Relaxed structures: AuCu2InSn4

Films of AuCu2InSn4 were cut with (10-10) or (11-20) faces. Each has the bulk's composition, and bare surfaces. The in-plane lattice was held at the bulk's, and all atoms relaxed.

The (10-10) surface of AuCu2InSn4 (P-3m1), 11.3 Å film, relaxed in r2SCAN:
24
Lattice="4.3476 0 0 0 10.7713 0 0 0 23.0081" pbc="T T F"
Sn 0 3.616 6.529
Sn 0 9.394 6.829
In 2.174 5.467 7.535
Cu 2.174 2.726 7.798
Au 2.174 0.026 7.935
Cu 2.174 8.164 7.942
Sn 0 1.504 8.857
Sn 0 7.082 8.948
Sn 2.174 3.772 10.222
Sn 2.174 9.265 10.441
Cu 0 2.668 11.385
Au 0 0 11.504
In 0 5.386 11.504
Cu 0 8.103 11.623
Sn 2.174 1.507 12.567
Sn 2.174 6.999 12.786
Sn 0 3.689 14.06
Sn 0 9.267 14.151
Cu 2.174 2.608 15.066
Au 2.174 10.746 15.073
Cu 2.174 8.045 15.21
In 2.174 5.304 15.473
Sn 0 1.377 16.179
Sn 0 7.155 16.48

The (10-10) surface of AuCu2InSn4 (P-3m1), 11.3 Å film, relaxed in PBEsol:
24
Lattice="4.3254 0 0 0 10.6753 0 0 0 23.0081" pbc="T T F"
Sn 0 3.562 6.595
Sn 0 9.29 6.843
In 2.163 5.421 7.492
Cu 2.163 2.657 7.823
Au 2.163 0.007 7.941
Cu 2.163 8.067 7.933
Sn 0 1.443 8.929
Sn 0 6.988 8.978
Sn 2.163 3.749 10.2
Sn 2.163 9.184 10.413
Cu 0 2.653 11.404
Au 0 0 11.504
In 0 5.338 11.504
Cu 0 8.023 11.604
Sn 2.163 1.492 12.595
Sn 2.163 6.926 12.808
Sn 0 3.687 14.03
Sn 0 9.232 14.079
Cu 2.163 2.609 15.076
Au 2.163 10.668 15.067
Cu 2.163 8.018 15.185
In 2.163 5.254 15.516
Sn 0 1.385 16.165
Sn 0 7.113 16.413

The (11-20) surface of AuCu2InSn4 (P-3m1), 10.8 Å film, relaxed in r2SCAN:
40
Lattice="10.7713 0 0 0 7.5302 0 0 0 21.6672" pbc="T T F"
Sn 7.553 1.207 6.285
Sn 3.218 6.323 6.285
In 5.386 3.765 6.531
Sn 1.493 1.33 6.621
Sn 9.278 6.2 6.621
Cu 8.131 3.727 6.731
Cu 2.641 3.803 6.731
Au 0 3.765 6.895
In 5.386 0 7.972
Au 0 0 8.635
Cu 2.718 0.003 8.749
Sn 3.687 2.421 8.692
Sn 7.085 5.11 8.692
Cu 8.053 7.527 8.749
Sn 9.218 2.375 8.777
Sn 1.553 5.155 8.777
Sn 6.889 1.11 10.834
Sn 1.451 1.259 10.834
Au 0 3.765 10.834
Cu 2.673 3.77 10.834
In 5.386 3.765 10.834
Cu 8.098 3.761 10.834
Sn 9.32 6.271 10.834
Sn 3.882 6.421 10.834
Cu 2.718 0.003 12.918
Sn 9.218 2.375 12.89
Sn 1.553 5.155 12.89
Cu 8.053 7.527 12.918
Au 0 0 13.032
Sn 3.687 2.421 12.976
Sn 7.085 5.11 12.976
In 5.386 0 13.696
Au 0 3.765 14.772
Cu 8.131 3.727 14.937
Cu 2.641 3.803 14.937
Sn 1.493 1.33 15.046
Sn 9.278 6.2 15.046
In 5.386 3.765 15.136
Sn 7.553 1.207 15.382
Sn 3.218 6.323 15.382

The (11-20) surface of AuCu2InSn4 (P-3m1), 10.8 Å film, relaxed in PBEsol:
40
Lattice="10.6753 0 0 0 7.4918 0 0 0 21.6672" pbc="T T F"
Sn 7.533 1.222 6.289
Sn 3.143 6.27 6.289
Sn 1.449 1.323 6.64
In 5.338 3.746 6.564
Sn 9.226 6.169 6.64
Cu 8.057 3.731 6.746
Cu 2.618 3.76 6.746
Au 0 3.746 6.909
In 5.338 0 7.893
Au 0 0 8.662
Sn 3.667 2.393 8.712
Sn 7.008 5.098 8.712
Cu 7.979 0.015 8.75
Sn 9.139 2.378 8.804
Sn 1.537 5.114 8.804
Cu 2.696 7.477 8.75
Sn 6.723 1.031 10.834
Sn 1.434 1.239 10.834
Au 0 3.746 10.834
Cu 2.659 3.743 10.834
In 5.338 3.746 10.834
Cu 8.016 3.749 10.834
Sn 9.241 6.253 10.834
Sn 3.952 6.461 10.834
Cu 7.979 0.015 12.917
Sn 9.139 2.378 12.863
Sn 1.537 5.114 12.863
Cu 2.696 7.477 12.917
Au 0 0 13.006
Sn 3.667 2.393 12.956
Sn 7.008 5.098 12.956
In 5.338 0 13.774
Au 0 3.746 14.758
Cu 8.057 3.731 14.921
Cu 2.618 3.76 14.921
Sn 1.449 1.323 15.027
Sn 9.226 6.169 15.027
In 5.338 3.746 15.103
Sn 7.533 1.222 15.379
Sn 3.143 6.27 15.379
